Relaxed structures: ZrTe2

In ZrTe2, one Zr atom in 9 was replaced by Ca or Sr. All runs used one cell of 27 atoms, in which the atoms and the lattice relaxed.

ZrTe2 (P-3m1), relaxed in r2SCAN+rVV10 (our DFT code):
{"group": "P-3m1", "cell": {"a": 3.981, "c": 6.74}, "sites": [["Te", "2d", "1/3", "2/3", 0.2633], ["Zr", "1a", 0, 0, 0]]}

ZrTe2 (P-3m1), relaxed in rev-vdW-DF2 (CP2K):
{"group": "P-3m1", "cell": {"a": 3.976, "c": 6.786}, "sites": [["Te", "2d", "1/3", "2/3", 0.2662], ["Zr", "1a", 0, 0, 0]]}

Ca substituting for Zr in ZrTe2 (P-3m1), 1 in 9, relaxed in r2SCAN+rVV10 (our DFT code):
{"group": "R-3m", "cell": {"a": 12.096, "c": 19.956}, "sites": [["Ca", "3a", 0, 0, 0], ["Te", "18h", 0.0972, 0.5486, 0.5771], ["Te", "18h", 0.1107, 0.2213, 0.246], ["Te", "18h", 0.1109, 0.2219, 0.5786], ["Zr", "6c", 0, 0, 0.3332], ["Zr", "18f", 0, 0.332, 0]]}

Ca substituting for Zr in ZrTe2 (P-3m1), 1 in 9, relaxed in rVV10 (our DFT code):
{"group": "R-3m", "cell": {"a": 12.199, "c": 20.035}, "sites": [["Ca", "3a", 0, 0, 0], ["Te", "18h", 0.098, 0.549, 0.5762], ["Te", "18h", 0.1107, 0.2215, 0.2448], ["Te", "18h", 0.1109, 0.2218, 0.5775], ["Zr", "6c", 0, 0, 0.333], ["Zr", "18f", 0, 0.3319, 0]]}

Ca substituting for Zr in ZrTe2 (P-3m1), 1 in 9, relaxed in rev-vdW-DF2 (CP2K):
{"group": "R-3m", "cell": {"a": 12.075, "c": 20.21}, "sites": [["Ca", "3a", 0, 0, 0], ["Te", "18h", 0.0981, 0.5491, 0.5768], ["Te", "18h", 0.1108, 0.2215, 0.2454], ["Te", "18h", 0.1109, 0.2217, 0.5781], ["Zr", "6c", 0, 0, 0.3331], ["Zr", "18f", 0, 0.3319, 0]]}

Sr substituting for Zr in ZrTe2 (P-3m1), 1 in 9, relaxed in r2SCAN+rVV10 (our DFT code):
{"group": "R-3m", "cell": {"a": 12.187, "c": 19.956}, "sites": [["Sr", "3a", 0, 0, 0], ["Te", "18h", 0.0885, 0.5442, 0.5766], ["Te", "18h", 0.11, 0.2199, 0.2462], ["Te", "18h", 0.1109, 0.2219, 0.5789], ["Zr", "6c", 0, 0, 0.334], ["Zr", "18f", 0, 0.3347, 0]]}

Sr substituting for Zr in ZrTe2 (P-3m1), 1 in 9, relaxed in rVV10 (our DFT code):
{"group": "R-3m", "cell": {"a": 12.292, "c": 20.029}, "sites": [["Sr", "3a", 0, 0, 0], ["Te", "18h", 0.0892, 0.5446, 0.5757], ["Te", "18h", 0.1101, 0.2201, 0.245], ["Te", "18h", 0.1109, 0.2218, 0.5779], ["Zr", "6c", 0, 0, 0.3338], ["Zr", "18f", 0, 0.3347, 0]]}

Sr substituting for Zr in ZrTe2 (P-3m1), 1 in 9, relaxed in rev-vdW-DF2 (CP2K):
{"group": "R-3m", "cell": {"a": 12.161, "c": 20.21}, "sites": [["Sr", "3a", 0, 0, 0], ["Te", "18h", 0.09, 0.545, 0.5761], ["Te", "18h", 0.1102, 0.2204, 0.2457], ["Te", "18h", 0.1109, 0.2218, 0.5784], ["Zr", "6c", 0, 0, 0.3339], ["Zr", "18f", 0, 0.3342, 0]]}
